Se3As2S11 (P-1)

The starting structure is that of Te3As2O11 (P-1), with Te replaced by Se and O replaced by S.

Structure relaxed by PBE+D3(BJ) in the program VASP. Also run on that structure: the hybrid HSE06@PBE (GPAW).

Computing times, on virtual CPUs of a shared server
Method | k-points | One run
PBE+D3(BJ) (VASP) | 3×3×2 | not given
HSE06@PBE (GPAW) | 2×2×1 | 94 s on 12 CPUs
One run is the wall time to compute the 32-atom cell from scratch, at fixed geometry with those k-points, plus any analysis of its bands, orbitals and charges, which differs between methods.

The HSE06@PBE k-mesh misses a band edge, which was reached by a step of 0.21 eV along the PBE+D3(BJ) bands. The formation energy's elemental references include the S8 molecule.

Band gap (eV): PBE+D3(BJ) gives 0.81, HSE06@PBE gives 1.51
Formation energy (eV/atom): PBE+D3(BJ) gives 0.158
Volume per atom (Å³): PBE+D3(BJ) gives 22.43

In PBE+D3(BJ) the gap is indirect; the valence edge is mainly S p; the conduction edge is mainly S p and Se p.

At 0 K, the machine-learned potential PET-OMat-S+D3(BJ) finds no imaginary vibration in a supercell of 64 atoms. In PBE+D3(BJ) it is unstable against its elements.

The crystal is triclinic, P-1 (No. 2), with a = 7.760 Å, b = 9.552 Å, c = 11.077 Å, α = 114.0°, β = 104.7°, γ = 91.6°. Its sites are S 2i (0.888, 0.431, 0.0934), 2i (0.205, 0.014, 0.6465), 2i (0.518, 0.587, 0.1714), 2i (0.636, 0.285, 0.2759), 2i (0.040, 0.132, 0.1846), 2i (0.067, 0.364, 0.5593), 2i (0.228, 0.247, 0.9930), 2i (0.384, 0.929, 0.0921), 2i (0.414, 0.162, 0.4698), 2i (0.175, 0.790, 0.2748), 2i (0.317, 0.473, 0.3584); As 2i (0.310, 0.720, 0.1134), 2i (0.197, 0.285, 0.3997); Se 2i (0.698, 0.271, 0.4773), 2i (0.185, 0.313, 0.8243), 2i (0.735, 0.033, 0.1705).